V3Re5 (P4/mmm)

V3Re5 was derived from V3Mo5 (P4/mmm) by replacing Mo by Re.

How was it computed?
r2SCAN: meta-GGA DFT (our DFT code), gave the structure
HSE06: hybrid DFT (our DFT code), relaxed for itself
PBEsol: plane-wave DFT (our DFT code), relaxed for itself

Computing times, on virtual CPUs of a shared AMD EPYC server
Method | k-points | One run
r2SCAN (our DFT code) | 12×12×3 | 44 s on 1 CPU
PBEsol (our DFT code) | 12×12×3 | 27 s on 1 CPU
r2SCAN+rVV10+SOC (our DFT code) | 12×12×3 | 49 s on 2 CPUs
OFR2 (VASP) | 12×12×3 | not given
HSE06 (our DFT code) | 10×10×3 | 34 s on 6 CPUs
One run is the wall time to compute the 8-atom cell from scratch, at fixed geometry with those k-points, plus any analysis of its bands, orbitals and charges, which differs between methods.

The resistivity is only the part that phonons cause in a perfect, ordered crystal, by the Boltzmann equation with harmonic phonons and no thermal expansion. In tests, half of 74 compounds measured 1.1 to 2 times r2SCAN's value, or 1.2 to 2.1 times PBEsol's, in part from their defects. A quarter measured more, carbides often several times as much, and a few about a third less than was computed. Spin-orbit coupling is left out, and can matter with Re: in tests with Ta, W, Re, Ir and Pt, leaving it out put the resistivity 4 to 36% low. The mean over directions is the inverse of the mean conductivity, and is near a polycrystal's value. HSE06 tends to make a metal's bands too wide and its moments too large, so a GGA is often nearer to measurement.

What does the calculation predict?
Formation energy (eV/atom): r2SCAN gives −0.295, HSE06 gives −0.386, PBEsol gives −0.212
Volume per atom (Å³): r2SCAN gives 14.04, HSE06 gives 13.88, PBEsol gives 13.85
Resistivity from phonons at 300 K (mean over directions), in μΩ cm: r2SCAN gives 17.9, PBEsol gives 19.6
Bulk modulus (GPa): HSE06 gives 343, PBEsol gives 326

It has no band gap in r2SCAN, and the states at the Fermi level are mainly Re d and V d. It has none in HSE06 either.

What is known of its stability?
At 0 K, r2SCAN finds no imaginary vibration in a supercell of 256 atoms.

Where are the atoms?
The crystal is tetragonal (P4/mmm). Its primitive cell in POSCAR format:
V3Re5
1.0
3.036 0 0
0 3.036 0
0 0 12.1853
V Re
3 5
Direct
0 0 0
0.5 0.5 0.3773
0.5 0.5 0.6227
0 0 0.5
0 0 0.2547
0 0 0.7453
0.5 0.5 0.1217
0.5 0.5 0.8783